Relaxed structures: LaCo5

In LaCo5, every Co atom was replaced by Ni, Cu or Ir. Each began in the structure of LaCo5, and the atoms and the lattice relaxed within its symmetry.

LaCu5 (P6/mmm), held on the lattice of LaCo5, relaxed in PBEsol (VASP):
{"group": "P6/mmm", "cell": {"a": 4.929, "c": 3.926}, "sites": [["Cu", "2c", "1/3", "2/3", 0], ["Cu", "3g", 0, 0.5, 0.5], ["La", "1a", 0, 0, 0]]}
